Relaxed structures: SnGeSe4

In a sheet of SnGeSe4, one Sn atom in 4 was replaced by Sb or Bi. All runs used one cell of 24 atoms, in which the atoms and the in-plane lattice relaxed.

A sheet of SnGeSe4, relaxed in r2SCAN:
24
Lattice="6.4356 -7.4639 0 6.4346 7.4648 0 0 0 16.1785" pbc="T T F"
Se 7.036 -6.444 6.537
Se 3.818 -1.02 6.537
Se 10.253 -1.019 6.537
Se 7.035 1.02 6.537
Se 6.907 -2.88 6.582
Se 3.689 2.881 6.582
Se 10.124 2.881 6.582
Se 6.906 4.584 6.582
Ge 8.044 -4.64 8.089
Ge 4.827 -2.823 8.089
Sn 1.609 -0.95 8.089
Sn 8.044 -0.95 8.089
Sn 4.826 0.95 8.089
Sn 11.261 0.951 8.089
Ge 8.044 2.824 8.089
Ge 4.826 4.641 8.089
Se 5.964 -4.584 9.596
Se 2.746 -2.88 9.596
Se 9.181 -2.88 9.596
Se 5.835 -1.02 9.642
Se 2.618 1.02 9.642
Se 9.053 1.02 9.642
Se 5.963 2.881 9.596
Se 5.835 6.445 9.642

A sheet of SnGeSe4, relaxed in PBEsol:
24
Lattice="6.3776 -7.3942 0 6.3766 7.3951 0 0 0 16.1785" pbc="T T F"
Se 6.975 -6.376 6.525
Se 3.786 -1.018 6.525
Se 10.163 -1.017 6.525
Se 6.974 1.019 6.525
Se 6.84 -2.858 6.569
Se 3.651 2.859 6.569
Se 10.028 2.859 6.569
Se 6.84 4.537 6.569
Ge 7.972 -4.594 8.089
Ge 4.783 -2.799 8.089
Sn 1.594 -0.942 8.089
Sn 7.971 -0.942 8.089
Sn 4.783 0.943 8.089
Sn 11.16 0.943 8.089
Ge 7.971 2.8 8.089
Ge 4.783 4.595 8.089
Se 5.915 -4.536 9.61
Se 2.726 -2.858 9.61
Se 9.103 -2.858 9.61
Se 5.914 2.859 9.61
Se 5.78 -1.018 9.654
Se 2.591 1.018 9.654
Se 8.968 1.019 9.654
Se 5.779 6.377 9.654

Sb substituting for Sn in a sheet of SnGeSe4, 1 in 4, relaxed in r2SCAN:
24
Lattice="6.4186 -7.4885 0 6.4176 7.4893 0 0 0 16.1785" pbc="T T F"
Se 7.007 -6.468 6.521
Se 3.829 -1.023 6.546
Se 10.239 -1.024 6.521
Se 7.001 1.031 6.532
Se 6.877 -2.901 6.575
Se 3.694 2.885 6.581
Se 10.115 2.899 6.578
Se 6.873 4.608 6.567
Ge 8.023 -4.675 8.089
Ge 4.8 -2.842 8.092
Sn 1.605 -0.954 8.089
Sb 8.023 -0.957 8.089
Sn 4.801 0.96 8.098
Sn 11.244 0.961 8.081
Ge 8.022 2.855 8.089
Ge 4.827 4.647 8.086
Se 5.933 -4.604 9.597
Se 2.754 -2.881 9.612
Se 9.168 -2.901 9.603
Se 9.044 1.031 9.646
Se 5.93 2.899 9.601
Se 5.798 6.466 9.633
Se 5.806 -1.025 9.657
Se 2.621 1.021 9.657

Sb substituting for Sn in a sheet of SnGeSe4, 1 in 4, relaxed in PBEsol:
24
Lattice="6.359 -7.4218 0 6.3581 7.4226 0 0 0 16.1785" pbc="T T F"
Se 6.946 -6.401 6.507
Se 3.802 -1.021 6.539
Se 10.147 -1.025 6.509
Se 6.937 1.032 6.526
Se 6.808 -2.881 6.567
Se 3.656 2.862 6.57
Se 10.017 2.882 6.566
Se 6.806 4.56 6.552
Ge 7.948 -4.63 8.089
Ge 4.758 -2.818 8.097
Sn 1.59 -0.947 8.089
Sb 7.948 -0.949 8.089
Sn 4.757 0.953 8.104
Sn 11.14 0.953 8.075
Ge 7.948 2.832 8.089
Ge 4.78 4.604 8.081
Se 5.882 -4.56 9.609
Se 2.732 -2.863 9.626
Se 9.089 -2.881 9.611
Se 5.879 2.881 9.613
Se 5.735 6.401 9.64
Se 5.749 -1.025 9.67
Se 2.592 1.021 9.671
Se 8.96 1.032 9.653

Bi substituting for Sn in a sheet of SnGeSe4, 1 in 4, relaxed in r2SCAN:
24
Lattice="6.459 -7.5236 0 6.4581 7.5245 0 0 0 16.1785" pbc="T T F"
Se 7.062 -6.502 6.537
Se 3.843 -1.032 6.532
Se 10.408 -1.035 6.504
Se 7.001 1.135 6.506
Se 6.871 -3.001 6.552
Se 3.702 2.902 6.58
Se 10.162 2.905 6.584
Se 6.929 4.638 6.581
Ge 8.073 -4.692 8.089
Ge 4.818 -2.86 8.08
Sn 1.615 -0.956 8.089
Bi 8.073 -0.959 8.089
Sn 4.818 0.966 8.081
Sn 11.328 0.967 8.097
Ge 8.073 2.863 8.089
Ge 4.87 4.664 8.098
Se 5.986 -4.622 9.599
Se 9.276 -3.001 9.627
Se 2.759 -2.887 9.597
Se 2.626 1.021 9.641
Se 5.984 2.905 9.595
Se 5.844 6.492 9.647
Se 5.738 -1.036 9.675
Se 9.145 1.135 9.673

Bi substituting for Sn in a sheet of SnGeSe4, 1 in 4, relaxed in PBEsol:
24
Lattice="6.3953 -7.4536 0 6.3943 7.4545 0 0 0 16.1785" pbc="T T F"
Se 6.997 -6.432 6.52
Se 6.801 -2.977 6.543
Se 3.812 -1.029 6.526
Se 10.31 -1.041 6.492
Se 6.927 1.137 6.502
Se 3.663 2.876 6.571
Se 10.059 2.887 6.567
Se 6.853 4.589 6.566
Ge 7.994 -4.644 8.089
Ge 4.772 -2.838 8.082
Sn 1.599 -0.947 8.089
Bi 7.994 -0.95 8.089
Sn 4.768 0.957 8.093
Sn 11.219 0.957 8.085
Ge 7.993 2.841 8.089
Ge 4.821 4.616 8.097
Se 5.93 -4.578 9.608
Se 9.186 -2.977 9.636
Se 2.739 -2.865 9.613
Se 5.927 2.887 9.611
Se 5.677 -1.041 9.687
Se 2.596 1.021 9.659
Se 9.06 1.137 9.676
Se 5.78 6.425 9.653
